Tetragonal Pt5InPb from first principles

Pt5InPb was built from Pt5InSi (P4/mmm) by replacing Si by Pb.

The geometry is from PBE (our DFT code, 420 eV cutoff) under symmetry constraints. Values from the machine-learned potential PET-OMat-S, r2SCAN (our DFT code) and PBEsol (VASP) follow a separate relaxation.

Computing times, on virtual CPUs of a shared Intel Xeon (Granite Rapids) server
Method | k-points | One run
PBE (our DFT code) | 10×10×6 | 2.4 min on 1 CPU
PBEsol (VASP) | 10×10×6 | not given
r2SCAN (our DFT code) | 10×10×6 | 1.8 min on 1 CPU
PET-OMat-S | n/a | under 1 s on 1 CPU
One run is the wall time to compute the 7-atom cell from scratch, at fixed geometry with those k-points, plus any analysis of its bands, orbitals and charges, which differs between methods.

The density of states is a broadened average over interpolated bands, and can be 20% or more from the value at the Fermi level itself.

The crystal is tetragonal, P4/mmm (No. 123), with a = 4.022 Å, c = 8.048 Å. Its sites are Pb 1b (0, 0, 1/2); In 1c (1/2, 1/2, 0); Pt 4i (0, 1/2, 0.251), 1a (0, 0, 0).

Property | Method and value
Formation energy (eV/atom) | PBE gives −0.193, PET-OMat-S gives −0.206, r2SCAN gives −0.275, PBEsol gives −0.189
Volume per atom (Å³) | PBE gives 18.60, PET-OMat-S gives 18.61, r2SCAN gives 18.08, PBEsol gives 17.80
Bulk modulus (GPa) | PBE gives 151, PET-OMat-S gives 149
Density of states at E_F (states/eV per atom) | PBE gives 0.46, r2SCAN gives 0.41, PBEsol gives 0.45
Shear modulus (GPa) | PBE gives 49, PET-OMat-S gives 47
Debye temperature from elasticity (K) | PBE gives 218, PET-OMat-S gives 213
Highest phonon at Γ (cm⁻¹) | PBE gives 171, PET-OMat-S gives 171

It has no band gap in PBE, and the states at the Fermi level are mainly Pt d.

At 0 K, PBE finds no imaginary vibration at the zone centre.